Crystal record: GeNi4O7 (P63)

The starting structure is that of Mn4SiO7 (P63), with Mn replaced by Ni, and Si replaced by Ge.

VASP relaxed the atoms and the lattice in PBE+U, with PBE PAW potentials (O, Ni_pv, Ge_d), a 520 eV cutoff, Gaussian smearing of 0.05 eV, U = 6.2 eV on Ni d and 4×4×5 k-points along the computed cell's own vectors. r2SCAN was run once at that geometry, with no U, from the same starting spins. The spins are collinear and spin–orbit coupling is left out, so no moment has an orbital part. An atom's moment is the part within a sphere round it, so the atoms' moments needn't add up to the cell's. In a test, such moments on V to Ni lay typically 0.2 to 0.4 μB from measured ordered moments. In a test, a search of spin orders like the one below ended with antiparallel spins for three in four known antiferromagnets, and with parallel ones for seven in eight ferromagnets.

Computing times, on virtual CPUs of a shared Intel Xeon server
Method | k-points | Work | Runs | Total CPU time
PBE+U (VASP) | 4×4×5 | 1 cell of 24 atoms, relaxed | 12 | 7.1 h
r2SCAN (VASP) | 4×4×5 | 1 cell of 24 atoms, fixed geometry | 1 | 68 min
A total includes any relaxation, mostly from another method's geometry, and further runs for band edges, spin states, other properties or references, whose cells and meshes can differ.

The PBE+U formation energy is against the pure elements, each relaxed by the same method but with no U on Ni. It includes the fitted corrections of Wang et al. (2021) that the Materials Project uses: −0.687 eV for each O and −2.541 eV for each Ni. In a test on known compounds, such values lay typically 0.05 eV per atom from measured enthalpies, and over 0.18 in one case of ten. It doesn't show whether the crystal is stable against other compounds.

The crystal is hexagonal (P63). Its 24-atom cell in JSON:
{"lattice_angstrom": [[7.7615, 0.0, 0.0], [-3.8807, 6.7216, 0.0], [0.0, 0.0, 4.818]], "species": ["O", "O", "O", "O", "O", "O", "O", "O", "O", "O", "O", "O", "O", "O", "Ni", "Ni", "Ni", "Ni", "Ni", "Ni", "Ni", "Ni", "Ge", "Ge"], "fractional": [[0.6667, 0.3333, 0.1893], [0.3333, 0.6667, 0.6893], [0.1571, 0.9478, 0.7424], [0.9478, 0.7907, 0.2424], [0.2093, 0.1571, 0.2424], [0.7907, 0.8429, 0.7424], [0.0522, 0.2093, 0.7424], [0.8429, 0.0522, 0.2424], [0.3772, 0.8895, 0.2232], [0.8895, 0.5123, 0.7232], [0.4877, 0.3772, 0.7232], [0.5123, 0.6228, 0.2232], [0.6228, 0.1105, 0.7232], [0.1105, 0.4877, 0.2232], [0.0, 0.0, 0.4924], [0.7129, 0.592, 0.9873], [0.408, 0.1209, 0.9873], [0.8791, 0.2871, 0.9873], [0.0, 0.0, 0.9924], [0.1209, 0.7129, 0.4873], [0.592, 0.8791, 0.4873], [0.2871, 0.408, 0.4873], [0.3333, 0.6667, 0.0516], [0.6667, 0.3333, 0.5516]]}

Spin moments in μB, in the same order of atoms:
PBE+U: −0.07 0.07 0.00 0.00 0.00 0.00 0.00 0.00 0.03 −0.03 −0.03 0.03 −0.03 0.03 −0.54 −1.77 −1.77 −1.77 0.54 1.77 1.77 1.77 0.00 0.00
r2SCAN: −0.11 0.11 0.00 0.00 0.00 0.00 0.00 0.00 0.05 −0.05 −0.05 0.05 −0.05 0.05 −0.22 −1.64 −1.64 −1.64 0.22 1.64 1.64 1.64 0.00 0.00

Property | Method and value
Net spin moment of the 24-atom cell | PBE+U gives 0.00 μB, r2SCAN gives 0.00 μB
Formation energy | PBE+U gives −1.333 eV/atom
Volume | PBE+U gives 10.47 Å³ per atom

In PBE+U the state given has antiparallel spins that cancel, and a gap at the computed k-points. Its spins started with sizes of 3 μB on Ni. The crystal was first relaxed from a start with parallel spins, and two other patterns of signs were then tried at that geometry. The lower lay 5 meV per atom of Ni below the first state, so it was relaxed in its turn and is the one given. The first had parallel spins, with a net moment of 12.00 μB for this cell. So small a difference leaves the true order open. The relaxation kept the symmetry of the atoms and their starting spins. Any distortions of under 0.02 Å were then averaged out.